Relaxed structures from a DFT study of Na on Zr's site in PbZrO3 (Pbam)

They can include metastable forms and reference structures, such as a clean host or a free molecule. Learned potentials proposed many of the starting structures, and made any amorphous part.

A periodic cell (1 Na, 48 O, 16 Pb and 15 Zr atoms, charge -1), relaxed in r2SCAN:
80
Lattice="-5.9157 0 8.2202 5.9157 0 8.2202 0 11.8259 0" pbc="T T T"
O -0.386 9.228 1.866
Na 1.395 4.455 2.036
Zr 1.459 10.36 2.043
O 0.182 6.363 2.092
O 0.226 0.355 2.223
Pb 1.585 7.254 3.806
O -1.246 1.844 4.068
Pb -1.833 4.437 4.114
O -1.585 7.805 4.099
O 1.222 10.141 4.114
Pb 1.257 1.51 4.181
O 1.635 3.966 4.243
Pb -1.21 10.163 4.221
O -2.955 5.935 5.701
O 2.935 5.927 5.883
O -0.064 0.007 5.958
O -3.048 0.057 6.044
Zr -1.554 1.451 6.119
O -0.079 5.876 6.099
O 2.875 0.051 6.179
Zr 4.329 1.471 6.189
Zr 1.376 4.447 6.178
Zr -1.486 7.381 6.182
Zr 1.486 10.359 6.174
O -2.767 3.127 6.301
O -3.079 8.811 6.267
O -0.202 9.005 6.317
O 0.121 2.833 6.501
O 3.083 3.075 6.523
O 2.844 8.854 6.479
Pb -4.681 1.278 7.968
Pb -1.814 4.448 8.072
O -4.091 4.835 8.076
Pb 1.756 7.402 8.124
Pb 4.624 10.233 8.077
O -1.305 1.155 8.231
Pb 1.125 1.499 8.197
Pb 4.132 4.29 8.205
O -1.809 7.112 8.23
O 4.125 7.121 8.211
Pb -1.335 10.325 8.17
O 1.085 10.642 8.231
O -4.672 10.674 8.217
O 4.756 1.483 8.295
O 1.831 4.767 8.271
Pb -4.395 7.186 8.363
O 2.616 8.696 10.025
O 0.185 2.813 10.119
O 3.254 3.097 10.106
O -2.52 3.271 10.112
O -0.389 9.161 10.12
O -3.59 2.247 10.164
O -3.354 8.606 10.185
Zr 4.291 1.308 10.307
Zr -1.582 1.371 10.278
Zr 1.41 4.437 10.276
Zr -1.455 7.352 10.277
Zr 4.415 7.429 10.251
Zr 1.428 10.328 10.262
O 0.086 5.999 10.407
O -2.733 11.46 10.403
O 2.949 11.736 10.397
O 0.025 0.076 10.628
O 2.998 5.917 10.668
O -2.86 5.973 10.788
Pb -1.299 10.283 12.164
Pb 1.043 1.533 12.344
O -1.472 1.707 12.348
O 1.703 4.086 12.294
Pb -1.965 4.439 12.296
Pb 1.718 7.331 12.309
O -1.489 7.831 12.336
O 1.244 10.03 12.322
O -0.013 0.064 14.25
O 0.034 5.993 14.202
Zr -1.474 7.37 14.321
Zr 1.488 10.289 14.347
O 0.114 2.868 14.431
Zr 1.366 4.45 14.353
O -0.171 8.983 14.715

A periodic cell (1 Na, 48 O, 16 Pb and 15 Zr atoms, charge -1), relaxed in r2SCAN:
80
Lattice="-5.9157 0 8.2202 5.9157 0 8.2202 0 11.8259 0" pbc="T T T"
O 0.016 8.853 1.646
O 0.265 2.403 1.949
Na 1.304 4.451 1.969
Zr -1.476 7.494 2.059
O -0.453 11.407 2.62
O -0.17 6.095 2.671
Pb 1.264 1.736 3.919
Pb -1.639 4.559 3.927
Pb 1.52 7.107 3.97
O -1.395 1.813 4.102
O -1.579 8.34 4.102
O 1.285 9.97 4.149
O 1.689 4.081 4.227
Pb -0.994 10.4 4.465
O -2.808 5.933 5.56
O -2.615 11.443 5.702
O 0.071 0.011 5.762
O 3.037 5.881 5.894
O 0.066 6.033 5.936
Zr -1.483 1.534 6.118
O 3.105 11.745 6.075
Zr 1.422 4.458 6.194
Zr -1.481 7.399 6.185
Zr -4.388 10.341 6.191
Zr 1.65 10.379 6.201
O -0.284 9.152 6.338
O 0.098 2.869 6.394
O -2.89 2.957 6.404
O -3.303 8.586 6.362
O 2.822 8.749 6.47
O 3.059 2.988 6.555
O -4.022 4.913 8.03
O -1.243 1.107 8.193
O 4.753 1.088 8.245
Pb 1.26 1.5 8.229
Pb 4.168 4.366 8.154
O 1.808 4.808 8.242
O -1.734 7.147 8.173
O 4.234 7.058 8.25
Pb 4.69 10.292 8.244
O 1.175 10.738 8.191
O -4.66 10.779 8.231
Pb -4.663 1.56 8.281
Pb -1.84 4.377 8.293
Pb -4.24 7.267 8.295
Pb 1.761 7.439 8.252
Pb -1.218 10.295 8.282
O -0.045 8.927 9.889
O 2.866 8.9 9.892
O 3.212 3.138 10.016
O 0.289 2.709 10.095
O -2.616 3.133 10.068
O -2.962 8.93 10.103
Zr -1.582 1.397 10.25
Zr 4.33 1.432 10.3
Zr 1.427 4.469 10.278
O -0.057 5.849 10.338
Zr -1.411 7.412 10.307
Zr -4.401 10.284 10.303
Zr 1.494 10.351 10.289
O -3.237 0.191 10.403
O 2.661 0.201 10.371
O -2.966 6.094 10.619
O -0.158 11.707 10.606
O 2.923 6.01 10.658
Pb -1.952 4.4 12.032
Pb 1.18 1.507 12.141
O -1.39 1.772 12.325
O 1.612 4.071 12.281
O -1.318 7.776 12.34
O 1.27 9.979 12.323
Pb 1.565 7.385 12.503
Pb -1.162 10.332 12.476
O 0.128 0.073 14.046
O 0.212 6.111 14.246
Zr 1.444 4.419 14.319
Zr -1.475 1.504 14.387
Zr -1.449 7.351 14.367
O -0.219 9.103 14.603
O 0.063 2.977 14.675

A periodic cell (1 Na, 48 O, 16 Pb and 15 Zr atoms, charge -1), relaxed in HSE06:
80
Lattice="-5.9157 0 8.2202 5.9157 0 8.2202 0 11.8259 0" pbc="T T T"
O -0.306 9.106 1.759
O 0.17 2.584 1.924
Na 1.26 4.563 2.079
Zr -1.436 7.442 2.11
O 0.034 11.704 2.541
O 0.295 6.582 2.773
Pb 1.984 7.393 3.787
Pb 1.182 1.721 3.862
O -1.364 1.721 4.124
O -1.796 7.818 4.144
Pb -1.293 10.481 4.069
O 1.437 9.523 4.152
O 1.69 4.014 4.264
Pb -1.84 4.493 4.25
O 2.592 6.321 5.616
O -3.021 5.916 5.751
O -0.058 11.672 5.843
O -0.195 5.792 6.046
O -2.945 11.803 6.007
O 2.935 11.812 6.014
Zr 1.526 10.345 6.146
Zr -1.517 1.455 6.15
Zr 4.33 1.462 6.175
Zr 1.34 4.47 6.164
Zr -1.445 7.379 6.161
Zr -4.383 10.381 6.194
O 0.174 2.817 6.443
O -2.784 3.05 6.365
O -3.194 8.703 6.387
O 3.172 3.126 6.487
O -0.112 8.872 6.481
O 2.911 8.898 6.633
O -4.17 4.793 8.079
Pb -1.148 10.296 8.126
O -1.175 1.103 8.221
O 4.733 1.141 8.217
Pb 1.195 1.588 8.23
O 1.869 4.799 8.199
O 4.193 7.027 8.229
O -1.811 7.124 8.226
Pb -4.181 7.351 8.237
Pb 1.788 7.473 8.17
Pb 4.641 10.296 8.157
O -4.662 10.622 8.239
O 1.193 10.624 8.217
Pb -4.75 1.685 8.269
Pb -1.962 4.317 8.274
Pb 4.149 4.324 8.283
O 0.206 2.846 10.019
O 3.076 2.966 9.965
O -2.679 2.998 10.131
O -3.261 8.607 10.128
O 2.728 8.68 10.074
O -0.228 9.073 10.078
Zr -1.319 7.367 10.223
Zr -4.44 10.338 10.236
Zr -1.51 1.372 10.266
Zr 4.371 1.453 10.282
Zr 1.46 4.442 10.277
Zr 1.536 10.36 10.27
O 0.109 5.97 10.352
O -2.929 11.726 10.448
O 3.077 11.662 10.434
O 0.091 0.024 10.644
O 3.167 5.772 10.598
O -2.836 6.002 10.722
Pb -1.997 4.283 12.067
O -1.321 1.728 12.344
O 1.648 4.089 12.298
O -1.657 7.86 12.312
O 1.361 9.995 12.339
Pb -1.133 10.369 12.318
Pb 1.11 1.501 12.434
Pb 1.806 7.504 12.402
O -0.002 11.806 14.067
O -0.135 5.899 14.228
Zr 1.314 4.494 14.355
Zr -1.455 7.433 14.38
O 0.179 2.791 14.575
O -0.178 8.976 14.575

A periodic cell (1 Na, 48 O, 16 Pb and 15 Zr atoms, charge -2, net moment 1 μB), relaxed in HSE06:
80
Lattice="-5.9157 0 8.2202 5.9157 0 8.2202 0 11.8259 0" pbc="T T T"
O -0.301 9.101 1.799
O 0.164 2.586 1.917
Na 1.309 4.487 2.033
Zr -1.467 7.442 2.068
O 0.211 6.407 2.491
O -0.01 11.741 2.463
Pb 1.809 7.252 3.806
Pb 1.149 1.729 3.854
O -1.365 1.737 4.127
O -1.714 7.792 4.131
O 1.292 9.852 4.131
Pb -1.167 10.434 4.076
Pb -1.823 4.516 4.185
O 1.69 4.03 4.255
O -2.962 5.902 5.725
O 2.787 6.115 5.777
O -0.083 11.711 5.906
O -2.986 0.009 6.031
O -0.102 5.855 6.022
O 2.935 0.01 6.054
Zr 1.533 10.369 6.128
Zr -1.533 1.455 6.156
Zr 4.343 1.46 6.175
Zr 1.373 4.461 6.18
Zr -1.441 7.384 6.17
Zr -4.378 10.355 6.2
O -3.172 8.713 6.345
O 0.167 2.821 6.447
O -2.787 3.062 6.397
O 3.156 3.099 6.514
O -0.125 8.904 6.469
O 2.871 8.861 6.525
O -4.111 4.852 8.078
Pb 1.792 7.467 8.111
Pb -1.15 10.3 8.119
O -1.183 1.127 8.234
O 4.731 1.138 8.219
Pb 1.184 1.576 8.213
O 1.842 4.777 8.23
O -1.813 7.137 8.23
O 4.173 7.067 8.23
Pb 4.683 10.288 8.166
O -4.702 10.635 8.236
O 1.176 10.638 8.226
Pb -4.758 1.62 8.281
Pb -1.92 4.323 8.293
Pb 4.136 4.323 8.268
Pb -4.198 7.286 8.292
O 0.2 2.84 10.037
O 3.097 3.006 9.976
O -2.67 3.019 10.123
O 2.687 8.685 10.07
O -0.261 9.097 10.066
O -3.264 8.624 10.195
Zr -1.514 1.384 10.278
Zr 4.355 1.445 10.282
Zr 1.436 4.444 10.287
Zr -1.348 7.379 10.266
Zr -4.426 10.346 10.275
Zr 1.522 10.363 10.267
O 0.091 5.969 10.362
O 3.012 11.712 10.428
O -2.952 11.764 10.42
O 3.103 5.808 10.628
O 0.066 0.028 10.671
O -2.838 5.982 10.699
Pb -1.988 4.313 12.089
O 1.667 4.083 12.308
O -1.498 7.798 12.326
O 1.311 9.992 12.342
Pb -1.115 10.302 12.333
Pb 1.114 1.452 12.429
O -1.335 1.756 12.352
Pb 1.825 7.472 12.384
O -0.003 11.821 14.055
O -0.028 5.937 14.263
Zr -1.438 7.396 14.344
Zr 1.365 4.468 14.361
O 0.177 2.813 14.609
O -0.192 9.011 14.607

A periodic cell (1 Na, 48 O, 16 Pb and 15 Zr atoms, charge -3), relaxed in HSE06:
80
Lattice="-5.9157 0 8.2202 5.9157 0 8.2202 0 11.8259 0" pbc="T T T"
O -0.173 9.003 1.809
O 0.185 2.558 1.907
Na 1.333 4.46 1.977
Zr -1.456 7.435 2.068
O -0.081 11.716 2.39
O -0.042 6.144 2.484
Pb 1.154 1.719 3.825
Pb 1.581 7.138 3.86
Pb -1.732 4.575 4.006
O -1.35 1.725 4.114
O -1.685 7.828 4.135
O 1.293 10.032 4.12
Pb -1.123 10.468 4.118
O 1.696 4.055 4.241
O -2.886 5.882 5.672
O 2.976 5.92 5.91
O -0.051 11.75 5.924
O 0.001 5.92 5.968
O -2.945 11.796 6.032
Zr -1.527 1.467 6.149
Zr 1.557 10.371 6.125
O 2.995 11.794 6.075
Zr 4.372 1.46 6.161
Zr 1.418 4.451 6.187
Zr -1.426 7.383 6.159
Zr -4.365 10.356 6.203
O 0.159 2.836 6.432
O -2.817 3.02 6.423
O -3.2 8.678 6.359
O -0.149 8.949 6.439
O 3.105 3.018 6.534
O 2.827 8.794 6.452
O -4.051 4.884 8.047
Pb 1.812 7.481 8.143
Pb -1.147 10.28 8.142
O -1.177 1.145 8.232
O 4.728 1.127 8.211
Pb 1.19 1.553 8.172
Pb 4.117 4.354 8.192
O 1.806 4.763 8.248
O -1.789 7.112 8.203
O 4.175 7.104 8.234
Pb 4.736 10.26 8.21
O -4.72 10.663 8.225
O 1.186 10.658 8.222
Pb -4.75 1.59 8.264
Pb -1.876 4.333 8.272
Pb -4.159 7.284 8.282
O 3.16 3.08 10.003
O 2.716 8.745 10.031
O -0.204 9.054 10.015
O 0.248 2.779 10.065
O -2.63 3.06 10.093
O -3.139 8.747 10.116
Zr -1.518 1.395 10.27
Zr 4.35 1.439 10.259
Zr 1.411 4.447 10.287
O 0.023 5.922 10.348
Zr -1.393 7.401 10.289
Zr -4.386 10.337 10.289
Zr 1.51 10.355 10.273
O -3.026 0.043 10.387
O 2.914 11.807 10.437
O 2.985 5.89 10.662
O -2.9 6.03 10.658
O 0.012 11.818 10.675
Pb -1.98 4.373 12.053
Pb 1.125 1.447 12.32
O -1.333 1.775 12.343
O 1.638 4.075 12.296
O -1.413 7.756 12.334
O 1.296 9.992 12.348
Pb 1.81 7.421 12.403
Pb -1.114 10.264 12.416
O 0.031 0.015 14.033
Zr 1.423 4.441 14.335
O 0.106 6.011 14.279
Zr -1.44 7.345 14.335
O 0.142 2.867 14.639
O -0.224 9.058 14.602

A periodic cell (1 Na, 48 O, 16 Pb and 15 Zr atoms, charge -2, net moment 1 μB), relaxed in HSE06:
80
Lattice="-5.9157 0 8.2202 5.9157 0 8.2202 0 11.8259 0" pbc="T T T"
O -0.143 8.956 1.795
O 0.203 2.537 1.913
Na 1.306 4.459 1.947
Zr -1.456 7.425 2.066
O -0.113 11.664 2.344
O -0.062 6.104 2.546
Pb 1.141 1.639 3.839
Pb 1.578 7.185 3.895
Pb -1.664 4.609 3.954
O -1.347 1.687 4.111
O -1.665 7.837 4.131
O 1.285 10.037 4.119
Pb -1.129 10.451 4.139
O 1.682 3.956 4.229
O -2.848 5.863 5.659
O 3.092 5.78 5.759
O 0.061 5.941 5.946
O -0.048 11.745 5.954
O -2.936 11.782 6.034
O 3.025 11.781 6.034
Zr -1.539 1.474 6.143
Zr -1.415 7.368 6.149
Zr 1.568 10.37 6.13
Zr 4.391 1.472 6.181
Zr 1.414 4.42 6.204
Zr -4.375 10.371 6.183
O -3.211 8.668 6.345
O 0.143 2.846 6.435
O -2.842 3.008 6.421
O 2.794 8.733 6.414
O -0.156 8.954 6.43
O 3.075 2.986 6.577
O -4.026 4.922 8.05
Pb -1.135 10.287 8.099
O 4.718 1.115 8.204
O -1.196 1.16 8.232
Pb 1.219 1.529 8.158
Pb 4.139 4.349 8.192
O 1.817 4.794 8.22
O -1.8 7.094 8.201
O 4.156 7.085 8.221
Pb -4.186 7.317 8.187
Pb 1.79 7.513 8.194
O -4.714 10.648 8.218
O 1.196 10.655 8.226
Pb -4.743 1.587 8.265
Pb -1.863 4.374 8.252
Pb 4.747 10.263 8.253
O 3.172 3.089 10.007
O 2.75 8.778 10.026
O -0.181 9.023 9.984
O 0.283 2.748 10.056
O -2.61 3.101 10.11
Zr -1.508 1.394 10.232
O -3.148 8.692 10.15
Zr 4.353 1.438 10.255
Zr 1.408 4.454 10.281
O -0.007 5.892 10.336
Zr -1.386 7.411 10.294
Zr -4.379 10.325 10.287
Zr 1.498 10.357 10.292
O -3.024 0.05 10.401
O 2.852 0.033 10.447
O -0.033 0.004 10.727
O 2.981 5.888 10.655
O -2.858 5.949 10.767
Pb -2.123 4.295 12.032
Pb 1.175 1.493 12.252
O -1.361 1.991 12.348
O 1.577 4.082 12.293
O -1.374 7.776 12.33
O 1.294 9.981 12.346
Pb 1.804 7.402 12.435
Pb -1.132 10.267 12.464
O 0.026 0.05 13.997
Zr 1.439 4.439 14.34
O 0.165 6.061 14.286
Zr -1.426 7.336 14.327
O -0.242 9.067 14.596
O 0.122 2.904 14.703

A periodic cell (1 Na, 48 O, 16 Pb and 15 Zr atoms, charge -1), relaxed in DD-RSH-CAM:
80
Lattice="-5.9157 0 8.2202 5.9157 0 8.2202 0 11.8259 0" pbc="T T T"
O -0.301 9.092 1.783
O 0.146 2.613 1.976
Na 1.203 4.63 2.097
Zr -1.436 7.441 2.144
O 0.036 11.692 2.494
O 0.3 6.621 2.829
Pb 1.179 1.758 3.83
Pb 1.999 7.4 3.771
Pb -1.279 10.548 4.049
O -1.333 1.636 4.111
O 1.481 9.518 4.137
O -1.827 7.75 4.175
O 1.681 4.017 4.253
Pb -1.893 4.466 4.311
O 2.584 6.314 5.579
O -3.053 5.878 5.869
O -0.043 11.639 5.865
O -2.907 11.785 6.026
O 2.959 11.785 6.027
Zr -1.483 1.442 6.143
Zr 1.344 4.478 6.149
O -0.201 5.783 6.053
Zr 1.553 10.336 6.141
Zr 4.321 1.459 6.184
Zr -1.417 7.371 6.183
Zr 4.426 7.442 6.162
Zr -4.372 10.443 6.196
O -2.724 3.038 6.271
O 0.183 2.824 6.427
O -3.221 8.687 6.355
O 3.163 3.11 6.465
O -0.118 8.862 6.454
O 2.904 8.876 6.625
O -4.285 4.367 8.077
Pb -1.083 10.294 8.126
O -1.167 1.151 8.217
O 4.725 1.247 8.212
Pb -2.032 4.277 8.247
O 1.842 4.75 8.192
O 4.184 7.077 8.237
O -1.807 7.194 8.233
Pb 1.835 7.523 8.234
Pb -4.136 7.564 8.214
Pb 4.71 10.278 8.18
O -4.631 10.426 8.242
O 1.217 10.555 8.211
Pb 1.17 1.637 8.255
Pb -4.717 1.941 8.29
Pb 4.083 4.318 8.298
O 0.22 2.85 10.037
O 3.073 2.97 9.993
O -2.666 2.971 10.143
O -3.255 8.607 10.11
O 2.748 8.697 10.102
O -0.187 9.039 10.095
Zr -1.31 7.373 10.227
Zr -1.501 1.339 10.272
Zr 4.361 1.459 10.257
Zr 1.454 4.474 10.277
O 0.083 5.955 10.33
Zr -4.419 10.351 10.259
Zr 1.547 10.38 10.273
O -2.932 11.725 10.418
O 3.101 11.656 10.408
O 3.156 5.768 10.54
O 0.084 11.816 10.563
O -2.844 6.014 10.716
Pb -2.031 4.286 12.021
O -1.302 1.656 12.334
O 1.637 4.114 12.3
O -1.694 7.859 12.302
O 1.37 10.019 12.346
Pb -1.099 10.347 12.359
Pb 1.083 1.598 12.469
Pb 1.811 7.598 12.482
O 0.002 11.774 14.112
Zr 1.259 4.533 14.329
O -0.175 5.899 14.266
O 0.187 2.765 14.429
O -0.193 8.967 14.528

A periodic cell (1 Na, 48 O, 16 Pb and 15 Zr atoms, charge -2, net moment 1 μB), relaxed in DD-RSH-CAM:
80
Lattice="-5.9157 0 8.2202 5.9157 0 8.2202 0 11.8259 0" pbc="T T T"
O 0.154 2.588 1.93
O -0.304 9.1 1.864
Na 1.289 4.492 2.014
Zr -1.498 7.445 2.083
O -0.025 11.737 2.376
O 0.199 6.396 2.49
Pb 1.137 1.788 3.826
Pb 1.813 7.202 3.751
Pb -1.108 10.423 4.046
O -1.333 1.679 4.125
O -1.728 7.77 4.147
O 1.267 9.989 4.133
Pb -1.876 4.5 4.198
O 1.692 4.044 4.252
O -2.954 5.897 5.756
O 2.807 6.091 5.806
O -0.087 11.705 6.011
O 2.958 0.002 6.081
O -0.087 5.865 6.054
Zr 1.552 10.396 6.122
O -2.971 11.823 6.077
Zr -1.529 1.443 6.154
Zr 4.34 1.45 6.178
Zr 1.382 4.472 6.18
Zr -1.416 7.372 6.168
Zr -4.374 10.398 6.205
O -3.224 8.676 6.308
O 0.172 2.832 6.425
O -2.768 3.062 6.353
O -0.14 8.911 6.443
O 3.146 3.069 6.515
O 2.844 8.846 6.478
O -4.118 4.782 8.067
Pb 1.828 7.527 8.104
Pb -1.094 10.307 8.089
O -1.194 1.211 8.24
O 4.738 1.195 8.217
Pb 1.145 1.629 8.218
O 1.826 4.726 8.232
O -1.82 7.194 8.229
O 4.176 7.16 8.233
Pb 4.731 10.245 8.193
O -4.704 10.526 8.237
O 1.191 10.552 8.231
Pb -4.801 1.662 8.281
Pb -1.953 4.264 8.275
Pb 4.083 4.282 8.276
Pb -4.148 7.341 8.258
O 3.106 3.006 9.986
O 0.224 2.841 10.077
O 2.704 8.703 10.094
O -0.254 9.073 10.101
O -2.656 3.007 10.159
O -3.3 8.597 10.24
Zr -1.518 1.352 10.278
Zr 4.341 1.428 10.281
Zr 1.435 4.462 10.286
O 0.068 5.948 10.342
Zr -1.329 7.368 10.263
Zr -4.412 10.356 10.29
Zr 1.523 10.371 10.272
O 3 11.718 10.402
O -2.963 11.772 10.383
O 0.066 0.021 10.614
O 3.116 5.796 10.584
O -2.825 5.964 10.694
Pb -1.997 4.288 12.045
O 1.686 4.112 12.308
O -1.507 7.776 12.321
Pb 1.068 1.506 12.417
O -1.309 1.711 12.354
O 1.303 10.018 12.352
Pb -1.082 10.227 12.366
Pb 1.837 7.539 12.483
O 0.023 0.007 14.102
O -0.008 5.964 14.279
Zr -1.45 7.381 14.344
Zr 1.351 4.484 14.362
O -0.226 9.03 14.546
O 0.181 2.821 14.569

A periodic cell (1 Na, 48 O, 16 Pb and 15 Zr atoms, charge -3), relaxed in DD-RSH-CAM:
80
Lattice="-5.9157 0 8.2202 5.9157 0 8.2202 0 11.8259 0" pbc="T T T"
O 0.148 2.592 1.923
Na 1.295 4.458 2.018
O -0.31 9.155 1.969
O 0.251 6.435 2.061
Zr -1.483 7.403 2.068
O -0.029 11.777 2.371
Pb 1.667 7.264 3.707
Pb 1.1 1.758 3.804
Pb -1.117 10.349 3.911
O -1.321 1.692 4.128
Pb -1.884 4.497 4.135
O -1.594 7.659 4.119
O 1.249 10.107 4.118
O 1.704 4.12 4.243
O -2.905 5.895 5.741
O -2.954 0.001 6.121
Zr -1.536 1.45 6.146
Zr 4.372 1.423 6.147
O -0.015 5.899 6.099
Zr 1.552 10.402 6.1
O -0.073 11.737 6.128
O 2.988 11.795 6.079
Zr 1.399 4.474 6.179
O 3.006 5.894 6.16
Zr -1.41 7.364 6.201
O -3.14 8.741 6.153
Zr -4.351 10.393 6.197
O 0.164 2.837 6.402
O -2.79 3.07 6.362
O 2.824 8.809 6.379
O -0.119 8.919 6.437
O 3.101 2.982 6.521
Pb 1.858 7.562 8.045
Pb -1.072 10.322 8.005
O -4.07 4.81 8.083
O 4.707 1.169 8.219
O -1.225 1.306 8.25
Pb 1.138 1.657 8.166
Pb 4.042 4.279 8.154
O -1.773 7.207 8.224
O 4.249 7.378 8.219
Pb 4.733 10.157 8.167
O -4.728 10.522 8.228
O 1.238 10.499 8.225
Pb -4.84 1.625 8.269
Pb -1.9 4.265 8.287
O 1.739 4.576 8.263
Pb -4.286 7.09 8.409
O 3.112 3.007 10.043
O 2.733 8.74 10.107
O -0.236 9.079 10.116
O 0.231 2.822 10.155
O -2.642 3.054 10.159
Zr -1.349 7.382 10.245
Zr -1.538 1.367 10.275
Zr 4.327 1.423 10.258
Zr 1.419 4.465 10.282
O 0.046 5.931 10.331
O -3.251 8.673 10.271
Zr 1.507 10.336 10.263
Zr -4.386 10.362 10.267
O -3.013 0.015 10.352
O 3.107 5.801 10.538
O 2.963 11.744 10.457
O 0.065 0.059 10.584
O -2.853 6 10.591
Pb -2.009 4.344 11.991
Pb 1.08 1.414 12.222
O -1.307 1.74 12.344
O 1.718 4.138 12.32
O -1.458 7.699 12.337
O 1.269 10.06 12.347
Pb -1.095 10.127 12.422
Pb 1.859 7.529 12.549
O 0.044 0.036 14.101
O 0.118 6.01 14.329
Zr -1.424 7.312 14.334
Zr 1.399 4.427 14.362
O -0.224 9.063 14.488
O 0.119 2.896 14.674

A periodic cell (1 Na, 48 O, 16 Pb and 15 Zr atoms, charge -2, net moment 1 μB), relaxed in DD-RSH-CAM:
80
Lattice="-5.9157 0 8.2202 5.9157 0 8.2202 0 11.8259 0" pbc="T T T"
O 0.153 2.573 1.922
Na 1.261 4.46 1.983
O -0.292 9.14 1.961
O 0.284 6.438 2.088
Zr -1.458 7.377 2.06
O -0.011 11.76 2.362
Pb 1.665 7.285 3.744
Pb 1.078 1.676 3.805
Pb -1.121 10.303 3.905
O -1.324 1.675 4.124
Pb -1.885 4.484 4.149
O -1.57 7.672 4.117
O 1.272 10.074 4.111
O 1.731 4.058 4.247
O -2.897 5.896 5.741
O -2.973 0.01 6.1
Zr -1.538 1.447 6.139
O -0.014 5.891 6.099
Zr 1.567 10.404 6.097
O -0.074 11.722 6.12
O 2.986 11.819 6.053
Zr 4.381 1.442 6.18
Zr 1.401 4.476 6.195
O 3.002 5.889 6.162
Zr -1.416 7.359 6.201
O -3.138 8.741 6.177
Zr -4.359 10.384 6.186
O 0.163 2.831 6.407
O -2.782 3.076 6.359
O 2.825 8.81 6.381
O -0.109 8.904 6.435
O 3.092 2.988 6.556
Pb 1.856 7.573 8.044
Pb -1.073 10.337 7.962
Pb 1.19 1.685 8.126
O -4.056 4.866 8.074
O 4.705 1.163 8.212
O -1.217 1.265 8.239
Pb -1.891 4.321 8.235
Pb 4.047 4.304 8.177
O -1.811 7.16 8.24
O 4.259 7.4 8.214
Pb 4.721 10.113 8.176
O -4.718 10.52 8.219
O 1.239 10.504 8.23
Pb -4.821 1.617 8.283
O 1.733 4.564 8.261
Pb -4.314 7.179 8.333
O 3.107 2.998 10.041
O 0.218 2.821 10.147
O -2.669 3.027 10.113
O 2.743 8.749 10.137
O -0.223 9.064 10.114
Zr -1.509 1.347 10.219
Zr 4.325 1.421 10.249
Zr 1.413 4.468 10.286
O 0.07 5.95 10.339
Zr -1.325 7.398 10.261
O -3.279 8.581 10.251
Zr -4.381 10.349 10.257
Zr 1.512 10.335 10.265
O -2.978 11.805 10.369
O 3.118 5.795 10.527
O 2.933 11.767 10.484
O 0.032 0.052 10.688
O -2.764 5.872 10.721
Pb -2.101 4.161 11.916
Pb 1.144 1.436 12.225
O -1.381 1.967 12.342
O 1.703 4.135 12.32
O -1.469 7.719 12.329
O 1.274 10.03 12.348
Pb -1.091 10.168 12.428
Pb 1.871 7.541 12.498
O 0.031 0.066 14.007
O 0.101 6.01 14.297
Zr -1.435 7.316 14.31
Zr 1.392 4.446 14.367
O -0.22 9.063 14.504
O 0.124 2.906 14.701

A periodic cell (48 O, 16 Pb and 16 Zr atoms), relaxed in DD-RSH-CAM:
80
Lattice="-5.9157 0 8.2202 5.9157 0 8.2202 0 11.8259 0" pbc="T T T"
Zr 1.423 4.499 2.022
Zr -1.394 7.336 2.024
O 0.234 2.829 2.118
O 0.012 5.911 2.127
O 0.008 11.823 2.144
O -0.168 8.963 2.169
Pb 1.162 1.726 3.913
Pb 1.851 7.555 3.907
Pb -1.122 10.088 3.929
Pb -1.846 4.282 3.951
O -1.243 1.632 4.129
O 1.675 4.203 4.124
O -1.661 7.618 4.132
O 1.293 10.218 4.133
Zr -1.533 1.428 6.131
Zr 4.376 1.433 6.136
Zr 1.439 4.522 6.141
Zr -1.413 7.315 6.147
Zr -4.35 10.413 6.128
Zr 1.559 10.395 6.133
O -2.739 3.074 6.247
O -2.944 5.92 6.182
O 0.012 5.92 6.178
O 2.977 5.908 6.181
O -0.197 9.016 6.234
O -2.932 11.824 6.229
O 0.216 2.838 6.257
O 3.132 3.038 6.308
O -3.134 8.78 6.273
O 2.784 8.771 6.281
O 2.974 11.821 6.279
O 0.031 0.023 6.429
Pb 1.152 1.599 7.95
Pb -4.802 1.655 8.04
Pb -1.099 10.199 8.007
Pb 4.797 10.249 7.953
Pb -1.796 4.144 8.073
Pb 4.081 4.175 8.085
Pb -4.091 7.686 8.069
Pb 1.843 7.666 8.099
O -1.285 1.7 8.24
O -4.196 4.31 8.234
O 1.713 4.374 8.246
O -1.687 7.507 8.239
O 4.218 7.472 8.242
O -4.617 10.143 8.242
O 1.293 10.139 8.245
O 4.656 1.678 8.251
Zr 1.423 4.493 10.245
Zr -1.401 7.343 10.24
O -2.96 0.016 10.315
O 0.01 0.004 10.318
Zr -1.514 1.395 10.253
Zr 4.384 1.405 10.263
O -2.73 3.094 10.338
O 3.187 3.107 10.331
O -3.157 8.735 10.334
O 2.76 8.739 10.334
Zr -4.372 10.431 10.254
Zr 1.544 10.437 10.261
O 2.975 11.823 10.317
O 0.183 2.877 10.406
O 0.005 5.915 10.377
O -0.178 8.974 10.367
O -2.941 5.907 10.539
O 2.957 5.934 10.547
Pb -1.825 4.31 12.083
Pb 1.861 7.52 12.111
Pb 1.129 1.766 12.196
Pb -1.12 10.076 12.176
O 1.27 10.242 12.348
O -1.265 1.585 12.358
O 1.692 4.222 12.361
O -1.667 7.625 12.352
Zr 1.436 4.53 14.377
O 0.017 5.925 14.414
Zr -1.419 7.309 14.371
O 0.218 2.825 14.45
O -0.208 9.014 14.454
O 0.003 11.82 14.647
